Computed properties of Au2InScSe3S (P1)

This crystal was built from Cu2InAlS4 (I-4) by replacing 75% of the S by Se in an ordered pattern, then replacing Al by Sc, then replacing Cu by Au.

Method
Our DFT code relaxed the cell in r2SCAN, with our DFT code's soft PAW datasets, plane waves to 500 eV, Gaussian smearing of 0.02 eV. That geometry also served for the hybrid HSE06 (VASP). A copy was also relaxed with PBEsol (our DFT code).

Computing times, on virtual CPUs of a shared AMD EPYC server
Method | k-points | One run
r2SCAN (our DFT code) | 5×5×6 | 3.8 min on 1 CPU
PBEsol (our DFT code) | 5×5×6 | 2.2 min on 1 CPU
r2SCAN-L (VASP) | 5×5×6 | not given
r2SCAN+SOC (our DFT code) | 5×5×6 | 6.1 min on 2 CPUs
HSE12s (our DFT code) | 3×3×4 | 96 s on 2 CPUs
HSE06 (VASP) | 3×3×4 | not given
One run is the wall time to compute the 8-atom cell from scratch, at fixed geometry with those k-points, plus any analysis of its bands, orbitals and charges, which differs between methods.

An atom moved by 1.0 Å as the cell relaxed, so its bonds may not be those that it was built with. The cell's proportions changed by 63% as it relaxed. The formation energy's elemental references include the S8 molecule.

Structure
data_Au2InScSe3S
_symmetry_space_group_name_H-M 'P1'
_symmetry_Int_Tables_number 1
_cell_length_a 4.375
_cell_length_b 6.811
_cell_length_c 7.517
_cell_angle_alpha 111.43
_cell_angle_beta 105.35
_cell_angle_gamma 93.36
loop_
_atom_site_label
_atom_site_fract_x
_atom_site_fract_y
_atom_site_fract_z
Sc1 0.3374 0.7377 0.5093
Se1 0.6205 0.1647 0.7361
Se2 0.2572 0.3124 0.2455
S1 0.2288 0.6359 0.788
Se3 0.7961 0.8322 0.3155
Au1 0.9668 0.9314 0.8388
Au2 0.7654 0.4233 0.5261
In1 0.5278 0.4623 0.0408

Stability
At 0 K, r2SCAN finds no imaginary vibration at the zone centre.

Properties
Property | Method and value
Band gap (eV) | r2SCAN gives 1.26, HSE06 gives 1.74, PBEsol gives 0.80
Formation energy (eV/atom) | r2SCAN gives −0.756, PBEsol gives −0.611
Volume per atom (Å³) | r2SCAN gives 24.75, PBEsol gives 23.36
Mean static permittivity | r2SCAN gives 16.0

In r2SCAN the gap is indirect.